Relaxed structures: H2Ti6O13

One point defect at a time was put into H2Ti6O13: O vacancy (site 4 of 7); Ti vacancy (site 2 of 3). The perfect cell has 42 atoms. Its lattice was held, and the atoms relaxed.

H2Ti6O13 (C2/m), relaxed in r2SCAN:
{"group": "C2/m", "cell": {"a": 14.735, "b": 3.731, "c": 9.312, "beta": 97.41}, "sites": [["H", "4i", 0.001, 0, 0.6854], ["O", "2a", 0, 0, 0], ["O", "4i", 0.0635, 0, 0.3012], ["O", "4i", 0.1248, 0, 0.6179], ["O", "4i", 0.143, 0.5, 0.1255], ["O", "4i", 0.1703, 0, 0.9234], ["O", "4i", 0.2029, 0.5, 0.4346], ["O", "4i", 0.237, 0, 0.2506], ["Ti", "4i", 0.1146, 0, 0.0916], ["Ti", "4i", 0.1655, 0, 0.4474], ["Ti", "4i", 0.2284, 0, 0.7712]]}

A neutral O vacancy (site 4 of 7) in H2Ti6O13 (C2/m), 42-atom cell, spin-polarized, relaxed in r2SCAN:
41
Lattice="0 -7.4622 0 7.3673 -1.8656 0.0113 -1.2155 -3.7311 9.2327" pbc="T T T"
O 0.001 -7.45 0.006
O 4.804 -5.563 0.712
O 4.73 -1.906 0.685
Ti 1.582 -7.458 0.843
O 1.966 -5.538 1.099
O 1.933 -1.918 1.123
Ti 1.34 -3.733 1.265
Ti 3.726 -5.594 2.066
Ti 3.7 -1.867 2.083
O 3.182 -7.458 2.261
O 3.168 -3.732 2.388
O 0.572 -7.447 2.758
H 6.971 -9.318 2.88
O 0.366 -3.744 2.949
H 6.754 -5.607 3.12
O 5.072 -9.33 3.491
O 5.093 -5.592 3.508
O 2.467 -9.319 4.02
O 2.481 -5.604 4.024
Ti 1.925 -3.736 4.13
Ti 1.87 -7.457 4.159
Ti 4.291 -9.365 5.062
Ti 4.292 -5.557 5.079
O 3.722 -7.462 5.218
O 3.733 -3.731 5.243
O 0.97 -7.448 5.716
O 1.119 -3.74 5.78
H -0.789 -7.436 6.243
H -0.786 -3.758 6.308
O 5.605 -9.317 6.41
O 5.608 -5.607 6.431
Ti 2.607 -7.471 6.835
O 2.953 -9.334 6.932
O 2.969 -5.592 6.937
Ti 2.418 -3.727 7.126
O 4.24 -11.192 8.085
O 4.233 -7.466 8.092
Ti 4.656 -9.328 8.365
Ti 4.587 -5.602 8.382
O 1.41 -11.202 8.57
O -1.125 -7.47 9.16

A neutral O vacancy (site 4 of 7) in H2Ti6O13 (C2/m), 42-atom cell, spin-polarized, relaxed in PBEsol:
41
Lattice="0 -7.4663 0 7.2606 -1.8666 0.0687 -1.1259 -3.7331 9.1791" pbc="T T T"
O 4.715 -5.572 0.709
O 4.646 -1.902 0.686
Ti 1.537 -7.462 0.909
O 1.91 -5.539 1.143
O 1.883 -1.921 1.168
Ti 1.305 -3.734 1.291
Ti 3.676 -5.592 2.096
Ti 3.653 -1.873 2.11
O 3.14 -7.462 2.314
O 3.13 -3.734 2.407
O 0.52 -7.452 2.794
H 6.792 -9.328 2.998
O 0.365 -3.744 2.968
H 6.599 -5.604 3.198
O 5.068 -9.347 3.48
O 5.103 -5.586 3.494
O 2.457 -9.33 4.037
O 2.474 -5.602 4.035
Ti 1.883 -7.462 4.123
Ti 1.913 -3.734 4.158
Ti 4.304 -9.378 5.073
Ti 4.294 -5.551 5.082
O 3.745 -7.468 5.209
O 3.722 -3.732 5.238
O 1.004 -7.453 5.775
O 1.091 -3.746 5.788
H -0.614 -7.444 6.164
H -0.633 -3.759 6.208
O 5.636 -9.324 6.384
O 5.628 -5.609 6.396
Ti 2.635 -7.473 6.767
O 2.961 -9.334 6.908
O 2.974 -5.6 6.905
Ti 2.444 -11.195 7.122
O 4.262 -11.198 8.039
O 4.218 -7.471 8.041
Ti 4.653 -9.333 8.321
Ti 4.594 -5.605 8.337
O 1.473 -11.206 8.573
O -1.047 -7.463 9.15
O 6.134 -5.598 9.246

A neutral Ti vacancy (site 2 of 3) in H2Ti6O13 (C2/m), 42-atom cell, spin-polarized, relaxed in r2SCAN:
41
Lattice="0 -7.4622 0 7.3673 -1.8656 0.0113 -1.2155 -3.7311 9.2327" pbc="T T T"
O 7.352 -5.54 0.018
O 4.67 -5.576 0.653
Ti 1.572 -3.663 0.827
O 4.971 -1.919 0.828
Ti 1.656 -7.533 0.914
O 2.039 -1.887 1.131
O 1.914 -5.597 1.153
O 3.395 -7.454 2.003
Ti 3.805 -9.332 2.231
O 3.324 -3.762 2.187
O 0.424 -7.334 2.309
Ti 3.746 -5.645 2.357
H 6.875 -9.02 2.6
O 0.677 -3.791 2.712
H -0.282 -3.835 2.865
O 5.128 -9.212 3.575
O 5.139 -5.693 3.6
O 2.618 -9.425 3.918
O 2.629 -5.545 3.943
Ti 2.014 -3.736 4.117
Ti 4.163 -9.268 5.093
Ti 4.207 -5.645 5.158
O 3.719 -3.751 5.311
O 3.716 -7.451 5.431
O 1.108 -3.747 5.658
O 0.754 -7.431 6.217
H 6.497 -9.349 6.369
O 5.512 -9.374 6.517
H 6.507 -5.562 6.453
O 5.545 -5.576 6.582
O 2.923 -9.347 6.908
Ti 2.398 -7.494 7.019
O 2.938 -5.593 7.01
Ti 2.346 -3.709 7.093
O 4.081 -11.174 8.218
O 4.139 -7.5 8.197
Ti 4.606 -9.328 8.298
O 1.216 -11.121 8.439
Ti 4.448 -5.607 8.403
O 1.365 -7.598 8.522
O -1.182 -3.783 9.156

A neutral Ti vacancy (site 2 of 3) in H2Ti6O13 (C2/m), 42-atom cell, spin-polarized, relaxed in PBEsol:
41
Lattice="0 -7.4663 0 7.2606 -1.8666 0.0687 -1.1259 -3.7331 9.1791" pbc="T T T"
O 4.708 -5.602 0.707
O 4.81 -1.872 0.761
Ti 1.515 -3.715 0.927
Ti 1.561 -7.478 0.994
O 1.934 -5.584 1.17
O 1.955 -1.879 1.175
O 3.324 -7.465 2.08
Ti 3.731 -5.622 2.235
O 3.263 -3.736 2.222
Ti 3.691 -9.311 2.253
O 0.319 -7.429 2.367
H 6.645 -9.254 2.81
O 0.616 -3.745 2.767
H 6.896 -5.635 3.019
O 5.127 -9.269 3.536
O 5.14 -5.656 3.541
O 2.617 -9.419 3.948
O 2.617 -5.525 3.953
Ti 2.006 -3.739 4.119
Ti 4.223 -9.301 5.093
Ti 4.2 -5.637 5.074
O 3.724 -3.738 5.301
O 3.76 -7.47 5.382
O 1.091 -3.739 5.667
H -0.723 -3.692 6.283
H -0.693 -7.501 6.403
O 0.763 -7.457 6.384
O 5.521 -9.385 6.515
O 5.559 -5.558 6.512
O 2.93 -9.347 6.915
Ti 2.462 -7.481 6.908
O 2.954 -5.593 6.935
Ti 2.36 -3.726 7.07
O 4.118 -11.195 8.141
O 4.179 -7.476 8.132
Ti 4.582 -9.322 8.311
Ti 4.517 -5.615 8.31
O 1.299 -11.188 8.461
O 1.467 -7.509 8.531
O -1.105 -3.73 9.114
O -1.104 -7.454 9.15
